Relaxed structures: Y3SnTe2

The amount of I in Y3SnTe2 was varied, by putting it in place of one Te atom in cells of 54, 30 and 12 atoms. In each cell the atoms and the lattice relaxed.

Y3SnTe2 (Immm), relaxed in PBEsol (our DFT code):
{"group": "Immm", "cell": {"a": 4.331, "b": 6.094, "c": 12.969}, "sites": [["Sn", "2d", 0, 0.5, 0], ["Te", "4j", 0, 0.5, 0.3311], ["Y", "2a", 0, 0, 0], ["Y", "4i", 0, 0, 0.3401]]}

Y3SnTe2 (Immm), relaxed in mBEEF (VASP):
{"group": "Immm", "cell": {"a": 4.386, "b": 6.17, "c": 13.202}, "sites": [["Sn", "2d", 0, 0.5, 0], ["Te", "4j", 0, 0.5, 0.3303], ["Y", "2a", 0, 0, 0], ["Y", "4i", 0, 0, 0.343]]}

Y3SnTe2 (Immm), relaxed in HSEsol (our DFT code):
{"group": "Immm", "cell": {"a": 4.34, "b": 6.099, "c": 12.996}, "sites": [["Sn", "2d", 0, 0.5, 0], ["Te", "4j", 0, 0.5, 0.3307], ["Y", "2a", 0, 0, 0], ["Y", "4i", 0, 0, 0.3413]]}

Y3SnTe2 (Immm), relaxed in HSE06 (our DFT code):
{"group": "Immm", "cell": {"a": 4.382, "b": 6.157, "c": 13.133}, "sites": [["Sn", "2d", 0, 0.5, 0], ["Te", "4j", 0, 0.5, 0.3305], ["Y", "2a", 0, 0, 0], ["Y", "4i", 0, 0, 0.3421]]}

Y3SnTe2 (Immm), relaxed in AM05 (SIESTA):
{"group": "Immm", "cell": {"a": 4.338, "b": 6.106, "c": 13.009}, "sites": [["Sn", "2d", 0, 0.5, 0], ["Te", "4j", 0, 0.5, 0.331], ["Y", "2a", 0, 0, 0], ["Y", "4i", 0, 0, 0.3407]]}

I substituting for Te in Y3SnTe2 (Immm), 5.56% I, relaxed in r2SCAN (our DFT code):
{"group": "Imm2", "cell": {"a": 13.202, "b": 18.54, "c": 13.206}, "sites": [["I", "2b", 0, 0.5, 0.6691], ["Sn", "2b", 0, 0.5, 0.9991], ["Sn", "4c", 0.1643, 0, 0.5024], ["Sn", "4d", 0, 0.1667, 0], ["Sn", "8e", 0.1665, 0.3339, 0.5001], ["Te", "2b", 0, 0.5, 0.3312], ["Te", "4c", 0.1652, 0, 0.829], ["Te", "4c", 0.1679, 0, 0.1699], ["Te", "4d", 0, 0.1653, 0.6696], ["Te", "4d", 0, 0.1666, 0.3305], ["Te", "8e", 0.166, 0.3341, 0.8297], ["Te", "8e", 0.1668, 0.3333, 0.1696], ["Y", "2a", 0, 0, 0.0003], ["Y", "2a", 0, 0, 0.3426], ["Y", "2a", 0, 0, 0.6597], ["Y", "4c", 0.1665, 0.5, 0.1574], ["Y", "4c", 0.1729, 0.5, 0.8495], ["Y", "4c", 0.1734, 0.5, 0.4933], ["Y", "4d", 0, 0.3274, 0.6558], ["Y", "4d", 0, 0.3332, 0.3428], ["Y", "4d", 0, 0.3333, 0.0002], ["Y", "8e", 0.1664, 0.167, 0.8429], ["Y", "8e", 0.1665, 0.1667, 0.1569], ["Y", "8e", 0.1668, 0.1668, 0.5]]}

I substituting for Te in Y3SnTe2 (Immm), 5.56% I, relaxed in PBEsol (our DFT code):
{"group": "Imm2", "cell": {"a": 13.012, "b": 18.285, "c": 12.976}, "sites": [["I", "2b", 0, 0.5, 0.6687], ["Sn", "2b", 0, 0.5, 0.9991], ["Sn", "4c", 0.1645, 0, 0.502], ["Sn", "4d", 0, 0.1667, 0], ["Sn", "8e", 0.1665, 0.3338, 0.5002], ["Te", "2b", 0, 0.5, 0.3316], ["Te", "4c", 0.1654, 0, 0.8297], ["Te", "4c", 0.1677, 0, 0.1692], ["Te", "4d", 0, 0.1653, 0.669], ["Te", "4d", 0, 0.1666, 0.3311], ["Te", "8e", 0.1661, 0.3339, 0.8304], ["Te", "8e", 0.1668, 0.3334, 0.1691], ["Y", "2a", 0, 0, 0.0003], ["Y", "2a", 0, 0, 0.3398], ["Y", "2a", 0, 0, 0.6617], ["Y", "4c", 0.1666, 0.5, 0.1597], ["Y", "4c", 0.1722, 0.5, 0.8462], ["Y", "4c", 0.1724, 0.5, 0.4943], ["Y", "4d", 0, 0.3282, 0.6585], ["Y", "4d", 0, 0.3333, 0.0002], ["Y", "4d", 0, 0.3333, 0.3404], ["Y", "8e", 0.1664, 0.1669, 0.8404], ["Y", "8e", 0.1665, 0.1667, 0.1596], ["Y", "8e", 0.1668, 0.1668, 0.4999]]}

I substituting for Te in Y3SnTe2 (Immm), 5.56% I, relaxed in HSE06 (our DFT code):
{"group": "Imm2", "cell": {"a": 13.162, "b": 18.473, "c": 13.149}, "sites": [["I", "2b", 0, 0.5, 0.6692], ["Sn", "2b", 0, 0.5, 0.999], ["Sn", "4c", 0.1641, 0, 0.5025], ["Sn", "4d", 0, 0.1667, 0], ["Sn", "8e", 0.1665, 0.3339, 0.5001], ["Te", "2b", 0, 0.5, 0.3311], ["Te", "4c", 0.1653, 0, 0.8289], ["Te", "4c", 0.1679, 0, 0.1698], ["Te", "4d", 0, 0.1652, 0.6696], ["Te", "4d", 0, 0.1666, 0.3305], ["Te", "8e", 0.166, 0.3341, 0.8297], ["Te", "8e", 0.1668, 0.3333, 0.1697], ["Y", "2a", 0, 0, 0.0002], ["Y", "2a", 0, 0, 0.342], ["Y", "2a", 0, 0, 0.6603], ["Y", "4c", 0.1666, 0.5, 0.1577], ["Y", "4c", 0.173, 0.5, 0.849], ["Y", "4c", 0.1733, 0.5, 0.4934], ["Y", "4d", 0, 0.3275, 0.6563], ["Y", "4d", 0, 0.3332, 0.0002], ["Y", "4d", 0, 0.3332, 0.3423], ["Y", "8e", 0.1664, 0.167, 0.8424], ["Y", "8e", 0.1664, 0.1667, 0.1574], ["Y", "8e", 0.1668, 0.1668, 0.5]]}

I substituting for Te in Y3SnTe2 (Immm), 10% I, relaxed in r2SCAN (our DFT code):
30
Lattice="-6.5987 3.0877 6.6091 -6.5987 3.0877 -6.6091 -8.8024 -6.1843 0" pbc="T T T"
Sn -11.044 0.01 -6.567
Y -13.243 -0.118 -4.529
Y -8.798 0.014 -4.522
Te -13.21 -3.138 -4.367
Te -8.824 3.096 -4.363
Te -11.045 0.011 -2.282
Te -15.408 0.005 -2.234
Te -6.6 -0.003 -2.234
Y -15.398 -3.096 -2.082
Y -11.001 -3.095 -2.096
Y -10.919 3.089 -1.984
Y -8.885 -0.007 -0.099
Y -4.315 0.002 -0.099
Sn -13.195 -3.104 -0.008
Sn -8.808 -3.086 -0.008
Y -17.6 -0.007 0.015
Y -13.192 -0.004 0
Y -0.008 -0.001 0
Sn -13.199 3.085 -0.008
Sn -8.755 3.073 0.042
Y -11.001 -3.095 2.071
Y -15.358 -2.984 2.08
Y -11.001 3.069 2.087
Te -15.391 0.036 2.242
Te -10.975 -0.013 2.246
I -6.6 -0.003 2.234
Te -8.754 3.071 4.327
Te -13.193 -3.107 4.375
Y -13.203 -0.006 4.527
Y -8.88 -0.006 4.626

I substituting for Te in Y3SnTe2 (Immm), 10% I, relaxed in PBEsol (our DFT code):
30
Lattice="-6.5061 3.0446 6.4919 -6.5061 3.0446 -6.4919 -8.6791 -6.0986 0" pbc="T T T"
Sn -10.888 0.007 -6.452
Y -13.059 -0.103 -4.417
Y -8.677 0.014 -4.414
Te -13.025 -3.092 -4.298
Te -8.697 3.052 -4.293
Te -15.193 0.003 -2.184
Te -10.886 0.007 -2.234
Te -6.507 -0.003 -2.189
Y -15.181 -3.054 -2.077
Y -10.847 -3.052 -2.091
Y -10.772 3.044 -1.988
Y -8.75 -0.005 -0.085
Y -4.264 0 -0.085
Sn -13.008 -3.062 -0.009
Sn -8.686 -3.042 -0.009
Y -17.353 -0.007 0.016
Y -13.006 -0.005 -0.001
Y -0.009 0 -0.001
Sn -13.013 3.042 -0.008
Sn -8.633 3.032 0.039
Y -10.847 -3.052 2.07
Y -15.14 -2.956 2.075
Y -10.844 3.025 2.078
Te -15.175 0.032 2.194
Te -10.824 -0.013 2.199
I -6.507 -0.003 2.186
Te -13.007 -3.062 4.308
Te -8.635 3.032 4.258
Y -13.019 -0.005 4.415
Y -8.748 -0.005 4.504

I substituting for Te in Y3SnTe2 (Immm), 10% I, relaxed in HSE06 (our DFT code):
30
Lattice="-6.5815 3.0771 6.5769 -6.5815 3.0771 -6.5769 -8.7785 -6.1612 0" pbc="T T T"
Sn -11.017 0.011 -6.532
Y -13.212 -0.117 -4.499
Y -8.774 0.015 -4.493
Te -13.175 -3.128 -4.345
Te -8.802 3.086 -4.342
Te -11.018 0.013 -2.274
Te -15.37 0.007 -2.222
Te -6.582 -0.002 -2.225
Y -15.357 -3.084 -2.08
Y -10.972 -3.083 -2.095
Y -10.888 3.078 -1.978
Y -8.861 -0.006 -0.101
Y -4.304 0.002 -0.101
Sn -13.159 -3.092 -0.01
Sn -8.784 -3.073 -0.01
Y -17.553 -0.006 0.019
Y -13.157 -0.004 0.001
Y -0.007 -0.001 0.001
Sn -13.164 3.075 -0.01
Sn -8.729 3.062 0.045
Y -10.972 -3.083 2.066
Y -15.313 -2.971 2.078
Y -10.973 3.058 2.084
Te -15.349 0.039 2.232
Te -10.944 -0.013 2.235
I -6.582 -0.002 2.224
Te -8.728 3.06 4.303
Te -13.155 -3.095 4.355
Y -13.168 -0.005 4.497
Y -8.858 -0.005 4.598

I substituting for Te in Y3SnTe2 (Immm), 25% I, relaxed in r2SCAN (our DFT code):
12
Lattice="4.4219 6.1811 0 -4.4162 6.177 0 2.2109 3.0906 6.6298" pbc="T T T"
Sn 0.001 3.09 0.096
Y 2.262 3.193 2.083
Y 2.163 9.167 2.083
I -2.207 6.178 2.247
Te 2.212 6.18 2.259
Te 4.423 9.271 4.29
Te 0.004 9.269 4.4
Y 0.1 6.187 4.647
Y 4.325 6.173 4.647
Y 2.318 9.276 6.527
Y 6.528 9.266 6.527
Sn 2.215 12.359 6.603

I substituting for Te in Y3SnTe2 (Immm), 25% I, relaxed in PBEsol (our DFT code):
12
Lattice="4.3673 6.0966 0 -4.3622 6.0929 0 2.1837 3.0483 6.4833" pbc="T T T"
Sn 0.001 3.047 0.088
Y 2.236 3.135 2.075
Y 2.134 9.056 2.075
I -2.18 6.094 2.188
Te 2.185 6.096 2.197
Te 4.369 9.144 4.207
Te 0.004 9.142 4.318
Y 0.091 6.102 4.492
Y 4.279 6.089 4.492
Y 2.276 9.147 6.399
Y 6.461 9.141 6.399
Sn 2.188 12.19 6.452

I substituting for Te in Y3SnTe2 (Immm), 25% I, relaxed in mBEEF (VASP):
12
Lattice="4.4119 6.1667 0 -4.4159 6.1696 0 2.2059 3.0834 6.6547" pbc="T T T"
Sn -0.001 3.084 0.107
Y 2.262 3.198 2.076
Y 2.148 9.137 2.076
I -2.209 6.169 2.262
Te 2.205 6.167 2.278
Te 4.411 9.251 4.282
Te -0.003 9.252 4.418
Y 0.103 6.176 4.691
Y 4.307 6.159 4.691
Y 6.494 9.245 6.537
Y 2.328 9.257 6.537
Sn 2.203 12.336 6.628

I substituting for Te in Y3SnTe2 (Immm), 25% I, relaxed in HSEsol (our DFT code):
12
Lattice="4.3623 6.0986 0 -4.3647 6.1003 0 2.1812 3.0493 6.5138" pbc="T T T"
Sn -0.001 3.05 0.092
Y 2.233 3.143 2.067
Y 2.128 9.056 2.067
I -2.183 6.1 2.21
Te 2.181 6.099 2.214
Te 4.362 9.148 4.218
Te -0.002 9.149 4.329
Y 0.093 6.107 4.536
Y 4.269 6.091 4.536
Y 6.449 9.144 6.421
Y 2.275 9.153 6.421
Sn 2.179 12.199 6.484

I substituting for Te in Y3SnTe2 (Immm), 25% I, relaxed in HSE06 (our DFT code):
12
Lattice="4.41 6.1577 0 -4.4072 6.1556 0 2.205 3.0789 6.5958" pbc="T T T"
Sn 0.001 3.078 0.104
Y 2.263 3.181 2.08
Y 2.149 9.133 2.08
I -2.203 6.156 2.239
Te 2.206 6.157 2.246
Te 4.411 9.236 4.26
Te 0.002 9.235 4.381
Y 0.105 6.164 4.617
Y 4.306 6.151 4.617
Y 2.313 9.24 6.492
Y 6.508 9.232 6.492
Sn 2.207 12.314 6.563

I substituting for Te in Y3SnTe2 (Immm), 25% I, relaxed in AM05 (SIESTA):
12
Lattice="4.3739 6.1118 0 -4.3685 6.1079 0 2.187 3.0559 6.5155" pbc="T T T"
Sn 0.001 3.055 0.093
Y 2.241 3.148 2.075
Y 2.135 9.074 2.075
I -2.183 6.109 2.201
Te 2.188 6.111 2.21
Te 4.375 9.167 4.223
Te 0.004 9.165 4.338
Y 0.095 6.117 4.53
Y 4.281 6.105 4.53
Y 2.284 9.17 6.425
Y 6.466 9.164 6.425
Sn 2.191 12.221 6.484
